Relaxed structures: Nb2CN

One point defect at a time was put into Nb2CN: N vacancy; C-on-N antisite; Nb vacancy. The perfect cell has 32 atoms. Its lattice was held, and the atoms relaxed.

A neutral N vacancy in Nb2CN (Cmc21), 32-atom cell, relaxed in r2SCAN:
31
Lattice="-5.7228 0 5.2062 5.7228 0 5.2062 0 6.0034 5.2062" pbc="T T T"
Nb -1.404 2.261 3.513
Nb 1.424 2.251 3.469
N -0.002 0.739 4.33
C -2.861 0.767 4.338
C 2.861 0.759 4.372
C 0 3.757 4.353
Nb 1.405 0.712 6.049
Nb 4.318 0.712 6.049
Nb 1.4 3.778 6.048
Nb -4.286 0.754 6.082
Nb -1.436 0.754 6.082
Nb -1.422 3.747 6.088
N -2.861 2.258 6.932
N 0.004 5.253 6.918
C 0.033 2.247 6.953
Nb -1.424 2.251 8.676
Nb 1.404 2.261 8.719
Nb 1.441 5.245 8.671
Nb 4.282 5.245 8.671
Nb -4.281 5.263 8.673
Nb -1.442 5.263 8.673
N 0.002 0.739 9.536
N 2.861 3.736 9.526
N -2.861 3.753 9.543
C 0 3.757 9.559
Nb 1.422 3.747 11.294
Nb -1.4 3.778 11.254
N -0.004 5.253 12.124
C -0.033 2.247 12.159
C -2.861 5.23 12.155
C 2.861 5.285 12.156

A neutral N vacancy in Nb2CN (Cmc21), 32-atom cell, relaxed in PBEsol:
31
Lattice="-5.694 0 5.1652 5.694 0 5.1652 0 5.9587 5.1652" pbc="T T T"
Nb 1.418 2.234 3.443
Nb -1.4 2.244 3.481
N -0.001 0.734 4.299
C -2.847 0.76 4.304
C 2.847 0.751 4.335
C 0 3.729 4.318
Nb -4.266 0.748 6.034
Nb -1.428 0.748 6.034
Nb 1.398 0.711 6.005
Nb 4.296 0.711 6.005
Nb -1.417 3.719 6.039
Nb 1.397 3.747 6.002
N -2.847 2.24 6.879
C 0.03 2.231 6.898
N 0.004 5.213 6.864
Nb -1.418 2.234 8.609
Nb 1.4 2.244 8.646
Nb -4.262 5.223 8.605
Nb -1.432 5.223 8.605
Nb 1.432 5.206 8.603
Nb 4.262 5.206 8.603
N 0.001 0.734 9.464
N -2.847 3.726 9.468
C 0 3.729 9.483
N 2.847 3.709 9.454
Nb -1.397 3.747 11.167
Nb 1.417 3.719 11.204
N -0.004 5.213 12.029
C -0.03 2.231 12.063
C -2.847 5.193 12.056
C 2.847 5.242 12.057

A neutral C-on-N antisite in Nb2CN (Cmc21), 32-atom cell, relaxed in r2SCAN:
32
Lattice="-5.7228 0 5.2062 5.7228 0 5.2062 0 6.0034 5.2062" pbc="T T T"
Nb -1.43 2.251 3.474
Nb 1.423 2.253 3.468
N 0 0.745 4.318
C 2.861 0.743 4.341
C 0.001 3.757 4.347
C -2.861 0.747 4.358
Nb 1.443 0.749 6.075
Nb 4.28 0.749 6.075
Nb -4.285 0.751 6.077
Nb -1.438 0.751 6.077
Nb -1.424 3.747 6.078
Nb 1.428 3.756 6.075
N -2.861 2.254 6.928
C 2.861 2.252 6.928
N 0.001 5.259 6.94
C -0.009 2.252 6.953
Nb -1.423 2.253 8.674
Nb 1.43 2.251 8.681
Nb -4.286 5.253 8.675
Nb -1.437 5.253 8.675
Nb 1.438 5.254 8.677
Nb 4.285 5.254 8.677
N 0 0.745 9.524
N 2.861 3.748 9.543
N -2.861 3.754 9.522
C -0.001 3.757 9.553
Nb 1.424 3.747 11.284
Nb -1.428 3.756 11.281
N -0.001 5.259 12.146
C 0.009 2.252 12.159
C 2.861 5.241 12.155
C -2.861 5.262 12.159

A neutral C-on-N antisite in Nb2CN (Cmc21), 32-atom cell, relaxed in PBEsol:
32
Lattice="-5.694 0 5.1652 5.694 0 5.1652 0 5.9587 5.1652" pbc="T T T"
Nb -1.423 2.234 3.448
Nb 1.418 2.236 3.442
C -2.847 0.741 4.321
N 0 0.74 4.286
C 2.847 0.739 4.305
C 0.001 3.729 4.311
Nb -4.265 0.745 6.029
Nb -1.429 0.745 6.029
Nb 1.431 0.742 6.026
Nb 4.263 0.742 6.026
Nb -1.419 3.72 6.03
Nb 1.421 3.729 6.027
N -2.847 2.237 6.875
C -0.007 2.234 6.896
C 2.847 2.235 6.876
N 0.001 5.22 6.886
Nb -1.418 2.236 8.607
Nb 1.423 2.234 8.613
Nb -4.266 5.215 8.607
Nb -1.428 5.215 8.607
Nb 1.428 5.213 8.609
Nb 4.266 5.213 8.609
N 0 0.74 9.451
N -2.847 3.725 9.45
C -0.001 3.729 9.476
N 2.847 3.721 9.469
Nb -1.421 3.729 11.192
Nb 1.419 3.72 11.195
C 0.007 2.234 12.061
C -2.847 5.223 12.062
N -0.001 5.22 12.051
C 2.847 5.203 12.058

A neutral Nb vacancy in Nb2CN (Cmc21), 32-atom cell, relaxed in r2SCAN:
31
Lattice="-5.7228 0 5.2062 5.7228 0 5.2062 0 6.0034 5.2062" pbc="T T T"
Nb -1.419 2.295 3.434
Nb 1.433 2.23 3.49
C 2.842 0.74 4.251
N 0.006 0.761 4.323
C -2.862 0.738 4.35
C -0.041 3.761 4.359
Nb -4.402 0.744 6.07
Nb -1.441 0.751 6.067
Nb 1.545 0.759 6.074
Nb -1.427 3.775 6.129
Nb 1.42 3.759 6.051
N -2.868 2.232 6.913
C 0.007 2.239 6.923
N 2.781 2.407 7.03
N 0.065 5.126 7.014
Nb -1.432 5.21 8.638
Nb -1.416 2.21 8.664
Nb 1.432 2.215 8.679
Nb -4.283 5.284 8.683
Nb 1.443 5.278 8.692
Nb 4.286 5.291 8.662
N 0.043 0.754 9.384
N 2.898 3.746 9.534
N -2.825 3.734 9.551
C -0.043 3.754 9.551
Nb 1.421 3.746 11.227
Nb -1.431 3.731 11.337
C -2.874 5.267 12.147
N 0.004 5.281 12.101
C 0.06 2.405 12.243
C 2.789 5.084 12.253

A neutral Nb vacancy in Nb2CN (Cmc21), 32-atom cell, relaxed in PBEsol:
31
Lattice="-5.694 0 5.1652 5.694 0 5.1652 0 5.9587 5.1652" pbc="T T T"
Nb -1.415 2.263 3.406
Nb 1.427 2.224 3.46
C 2.831 0.736 4.211
C -2.854 0.733 4.323
N 0.011 0.753 4.301
C -0.037 3.727 4.32
Nb -4.384 0.739 6.026
Nb -1.431 0.745 6.02
Nb 1.538 0.752 6.03
Nb 1.414 3.732 6.016
Nb -1.422 3.753 6.07
N -2.859 2.219 6.862
C 0.007 2.222 6.87
N 2.773 2.381 6.969
N 0.061 5.092 6.956
Nb -1.41 2.197 8.602
Nb 1.424 2.211 8.609
Nb -4.264 5.233 8.612
Nb -1.425 5.185 8.57
Nb 1.433 5.226 8.622
Nb 4.265 5.247 8.601
N 0.043 0.746 9.307
N -2.813 3.715 9.472
C -0.04 3.726 9.474
N 2.882 3.717 9.459
Nb -1.426 3.697 11.237
Nb 1.416 3.72 11.152
N 0.01 5.238 12.01
C 0.049 2.373 12.139
C 2.789 5.065 12.145
C -2.859 5.228 12.051
